Relaxed structures: ScCu2AlO4

Shear strain was applied to ScCu2AlO4 between [010] and [100]. The strain is the decrease of the right angle between them, in hundredths of a radian. Indices refer to the conventional cell of the ordered crystal (C2/m). On the hexagonal axes of the simpler crystal in which Sc and Al aren't told apart, [010] is of the type <11-20>. Only the atoms relaxed in the strained cells.

ScCu2AlO4 (C2/m), relaxed in PBEsol (GPAW):
{"group": "C2/m", "cell": {"a": 11.466, "b": 3.025, "c": 5.285, "beta": 98.68}, "sites": [["Al", "2c", 0, 0, 0.5], ["Cu", "4i", 0.2496, 0.5, 0.726], ["O", "4i", 0.0868, 0.5, 0.675], ["O", "4i", 0.0875, 0, 0.2201], ["Sc", "2b", 0, 0.5, 0]]}

ScCu2AlO4 (C2/m), +2.25% shear strain between [010] and [100], relaxed in PBEsol (GPAW):
{"group": "P-1", "cell": {"a": 3.025, "b": 5.286, "c": 5.896, "alpha": 98.36, "beta": 103.57, "gamma": 90.19}, "sites": [["Al", "1c", 0, 0.5, 0], ["Cu", "2i", 0.2517, 0.274, 0.5008], ["O", "2i", 0.0807, 0.22, 0.1751], ["O", "2i", 0.4191, 0.3251, 0.8263], ["Sc", "1d", 0.5, 0, 0]]}

ScCu2AlO4 (C2/m), +4.5% shear strain between [010] and [100], relaxed in PBEsol (GPAW):
{"group": "P-1", "cell": {"a": 3.026, "b": 5.286, "c": 5.864, "alpha": 98.36, "beta": 102.36, "gamma": 90.39}, "sites": [["Al", "1c", 0, 0.5, 0], ["Cu", "2i", 0.253, 0.2741, 0.5008], ["O", "2i", 0.0739, 0.22, 0.1753], ["O", "2i", 0.425, 0.325, 0.8262], ["Sc", "1d", 0.5, 0, 0]]}

ScCu2AlO4 (C2/m), +6.75% shear strain between [010] and [100], relaxed in PBEsol (GPAW):
{"group": "P-1", "cell": {"a": 3.026, "b": 5.286, "c": 5.833, "alpha": 98.36, "beta": 101.14, "gamma": 90.58}, "sites": [["Al", "1c", 0, 0.5, 0], ["Cu", "2i", 0.2541, 0.2742, 0.5007], ["O", "2i", 0.0671, 0.22, 0.1756], ["O", "2i", 0.4307, 0.325, 0.8259], ["Sc", "1d", 0.5, 0, 0]]}
